Relaxed structures: HFeO2

In HFeO2, every O atom was replaced by S or Se. Each began in the structure of HFeO2, and the atoms and the lattice relaxed within its symmetry.

HFeO2 (P-1), spin-polarized, unstable to distortion according to a learned potential, relaxed in PBE:
{"group": "P-1", "cell": {"a": 4.857, "b": 4.92, "c": 6.258, "alpha": 99.31, "beta": 99.14, "gamma": 100.31}, "sites": [["Fe", "2i", 0.2098, 0.4598, 0.3393], ["Fe", "2i", 0.2902, 0.0402, 0.6607], ["H", "1a", 0, 0, 0], ["H", "1e", 0.5, 0.5, 0], ["H", "2i", 0.2499, 0.75, 0.9999], ["O", "2i", 0.0218, 0.2718, 0.5874], ["O", "2i", 0.0931, 0.8432, 0.8727], ["O", "2i", 0.4069, 0.6568, 0.1274], ["O", "2i", 0.4782, 0.2282, 0.4126]]}

HFeSe2 (P-1), spin-polarized, unstable to distortion according to a learned potential, relaxed in PBE:
{"group": "P-1", "cell": {"a": 5.954, "b": 5.96, "c": 8.127, "alpha": 97.67, "beta": 97.67, "gamma": 106.02}, "sites": [["Fe", "2i", 0.2146, 0.4634, 0.3571], ["Fe", "2i", 0.2852, 0.0363, 0.6429], ["H", "1a", 0, 0, 0], ["H", "1e", 0.5, 0.5, 0], ["H", "2i", 0.2492, 0.75, 0.9987], ["Se", "2i", 0.0169, 0.2672, 0.5666], ["Se", "2i", 0.0841, 0.8343, 0.8358], ["Se", "2i", 0.4158, 0.6658, 0.1644], ["Se", "2i", 0.4831, 0.2328, 0.4337]]}
